Crystal record: TiFeCo (Imma)

This crystal was built from NbCo2 (Fd-3m) by replacing Nb by W, then replacing 50% of the Co by Ir in an ordered pattern, then replacing W by Ti, then replacing Ir by Fe.

Method
The geometry is from PBEsol (our DFT code, 420 eV cutoff) under symmetry constraints. Single-point runs followed with optB88-vdW (VASP). Values from the machine-learned potential PET-OMat-S follow a separate relaxation.

Computing times, on virtual CPUs of a shared Intel Xeon (Granite Rapids) server
Method | k-points | One run
PBEsol (our DFT code) | 9×9×9 | 2.5 min on 2 CPUs
optB88-vdW (VASP) | 9×9×9 | not given
PET-OMat-S | n/a | under 1 s on 1 CPU
One run is the wall time to compute the 6-atom cell from scratch, at fixed geometry with those k-points, plus any analysis of its bands, orbitals and charges, which differs between methods.

The density of states is a broadened average over interpolated bands, and can be 20% or more from the value at the Fermi level itself. The spins were started parallel, and another order may lie lower.

Structure
The crystal is orthorhombic (Imma). Its primitive cell in extended XYZ format, in Å:
6
Lattice="0 3.2597 3.2597 3.2924 -0.0404 3.3001 3.2924 3.3001 -0.0404" pbc="T T T"
Fe 4.115 4.075 4.075
Fe 4.115 2.445 2.445
Co 2.469 4.095 2.425
Co 2.469 2.425 4.095
Ti 6.57 3.26 3.26
Ti 1.661 1.63 1.63

Properties
Property | Method and value
Formation energy (eV/atom) | PBEsol gives −0.341, PET-OMat-S gives −0.305
Spin moment per atom (μB) | PBEsol gives 0.47, optB88-vdW gives 0.37
Volume per atom (Å³) | PBEsol gives 11.95, PET-OMat-S gives 12.64
Bulk modulus (GPa) | PET-OMat-S gives 124
Density of states at E_F (states/eV per atom) | PBEsol gives 1.31, optB88-vdW gives 1.29

It has no band gap in PBEsol, and the states at the Fermi level are mainly Fe d, Co d and Ti d.

Stability
At 0 K, PET-OMat-S finds no imaginary vibration in a supercell of 48 atoms.